Computed properties of Pb2SnBeTe4 (C2/m)

Pb2SnBeTe4 was modelled from Pb2SnZnTe4 (C2/m; itself made from PbSnTe2 by substitution) by replacing Zn by Be.

How was it computed?
The geometry is from PBEsol (VASP, 450 eV cutoff) under symmetry constraints. Values from the machine-learned potential SevenNet-l3i5 follow a separate relaxation.

Computing times, on virtual CPUs of a shared AMD EPYC server
Method | k-points | One run
PBEsol (VASP) | 10×10×5 | 2.5 min on 8 CPUs
r2SCAN (VASP) | 10×10×5 | 8.8 min on 16 CPUs
HSE06 (VASP) | 5×5×3 | 41 min on 16 CPUs
SevenNet-l3i5 | n/a | under 1 s on 1 CPU
One run is the wall time to compute the 8-atom cell from scratch, at fixed geometry with those k-points, plus any analysis of its bands, orbitals and charges, which differs between methods.

A machine-learned potential finds that this structure, once disturbed, distorts and gains at least 71 meV per atom.

What does the calculation predict?
Method | Formation energy (eV/atom) | Volume per atom (Å³)
PBEsol | −0.177 | 28.78
SevenNet-l3i5 | −0.205 | 31.17

It has no band gap in PBEsol.

What is known of its stability?
At 0 K, SevenNet-l3i5 finds it unstable against strain.

Where are the atoms?
data_Pb2SnBeTe4
_symmetry_space_group_name_H-M 'C2/m'
_symmetry_Int_Tables_number 12
_cell_length_a 14.61
_cell_length_b 4.276
_cell_length_c 7.505
_cell_angle_alpha 90
_cell_angle_beta 100.88
_cell_angle_gamma 90
loop_
_atom_site_label
_atom_site_fract_x
_atom_site_fract_y
_atom_site_fract_z
Be1 0 0.5 0.5
Sn1 0 0 0
Te1 0.1036 0 0.3992
Te2 0.3875 0 0.1696
Pb1 0.74 0 0.2492

Be has 6 Te at 2.70 to 2.81 Å; Sn has 6 Te at 3.09 to 3.11 Å.